Computed properties of KPS (P21/m)

KPS was modelled from LiSbS (P21/m) by replacing Sb by P, then replacing Li by K.

We optimised the atoms and lattice with plane-wave r2SCAN in our DFT code, keeping the symmetry. We then ran the hybrid HSE06 (our DFT code) on the result. For comparison we relaxed it with PBEsol (our DFT code).

Computing times, on virtual CPUs of a shared AMD EPYC server
Method | k-points | One run
r2SCAN (our DFT code) | 5×6×3 | 36 s on 1 CPU
r2SCAN (GPAW) | 5×6×3 | not given
PBEsol (our DFT code) | 5×6×3 | 19 s on 1 CPU
SCAN (GPAW) | 5×6×3 | not given
PBE0 (VASP) | 3×4×2 | not given
HSE06 (our DFT code) | 3×4×2 | 25 s on 1 CPU
One run is the wall time to compute the 6-atom cell from scratch, at fixed geometry with those k-points, plus any analysis of its bands, orbitals and charges, which differs between methods. Semilocal runs correct the energies, forces and stresses of HSE06 (our DFT code) for a coarse k-mesh, and a single run's time leaves them out.

An atom moved by 1.0 Å as the cell relaxed, so its bonds may not be those that it was built with. The cell's proportions changed by 46% as it relaxed. A machine-learned potential finds that this structure, once disturbed, distorts and gains at least 40 meV per atom. The formation energy's elemental references include orthorhombic P and the S8 molecule. The HSE06 k-mesh is coarse, which can put its gap about 0.1 eV off.

The crystal is monoclinic, P21/m (No. 11), with a = 6.323 Å, b = 3.703 Å, c = 7.143 Å, β = 102.2°. Its sites are K 2e (0.284, 3/4, 0.181); S 2e (0.223, 1/4, 0.820); P 2e (0.121, 1/4, 0.528).

Property | r2SCAN | HSE06 | PBEsol
Band gap (eV) | 0.55 | 1.12 | 0.23
Formation energy (eV/atom) | −0.782 | n/a | −0.652
Volume per atom (Å³) | 27.24 | n/a | 26.60
Harmonic-mean electron mass (m_e) | n/a | 0.397 | n/a
Harmonic-mean hole mass (m_e) | 0.51 | 0.56 | n/a

In r2SCAN the gap is indirect; the valence edge is mainly S p. PBE0 typically makes a semiconductor's gap 0.5 eV too wide. The hybrid PBE0 in the program VASP disagrees on the band gap, giving 1.86 eV.

At 0 K, PBEsol finds it unstable, with imaginary vibration at the zone centre (down to 149i cm⁻¹).